HgLiO (P4/mmm)

HgLiO was built from InCuO (Cmme; itself made from Cu2O by substitution) by replacing Cu by Li, then replacing In by Hg.

How was it computed?
We optimised the atoms and lattice with plane-wave PBE in VASP, keeping the symmetry. For comparison we relaxed it with the machine-learned potential MACE-MPA-0 and r2SCAN (VASP).

Computing times, on virtual CPUs of a shared server
Method | k-points | One run
PBE (VASP) | 12×12×8 | 33 s on 1 CPU
r2SCAN (VASP) | 12×12×8 | 1.7 min on 1 CPU
MACE-MPA-0 | n/a | under 1 s on 1 CPU
One run is the wall time to compute the 3-atom cell from scratch, at fixed geometry with those k-points, plus any analysis of its bands, orbitals and charges, which differs between methods.

A machine-learned potential finds that this structure, once disturbed, distorts and gains at least 86 meV per atom. The density of states is a broadened average over interpolated bands, and can be 20% or more from the value at the Fermi level itself.

Where are the atoms?
data_HgLiO
_symmetry_space_group_name_H-M 'P4/mmm'
_symmetry_Int_Tables_number 123
_cell_length_a 3
_cell_length_b 3
_cell_length_c 4.637
_cell_angle_alpha 90
_cell_angle_beta 90
_cell_angle_gamma 90
loop_
_atom_site_label
_atom_site_fract_x
_atom_site_fract_y
_atom_site_fract_z
O1 0 0 0.5
Li1 0.5 0.5 0.5
Hg1 0 0 0

What does the calculation predict?
Property | Method and value
Formation energy (eV/atom) | PBE gives −0.870, MACE-MPA-0 gives −0.924, r2SCAN gives −0.958
Volume per atom (Å³) | PBE gives 13.91, MACE-MPA-0 gives 13.70, r2SCAN gives 13.35
Bulk modulus (GPa) | PBE gives 63, MACE-MPA-0 gives 69
Density of states at E_F (states/eV per atom) | PBE gives 0.21, r2SCAN gives 0.19
Shear modulus (GPa) | PBE gives 27, MACE-MPA-0 gives 30
Debye temperature from elasticity (K) | PBE gives 240, MACE-MPA-0 gives 255

It has no band gap in PBE, and the states at the Fermi level are mainly O p and Hg p.

What is known of its stability?
At 0 K, PBE finds no imaginary vibration at the zone centre, though MACE-MPA-0 finds it unstable, with imaginary vibration in a supercell of 24 atoms (down to 357i cm⁻¹).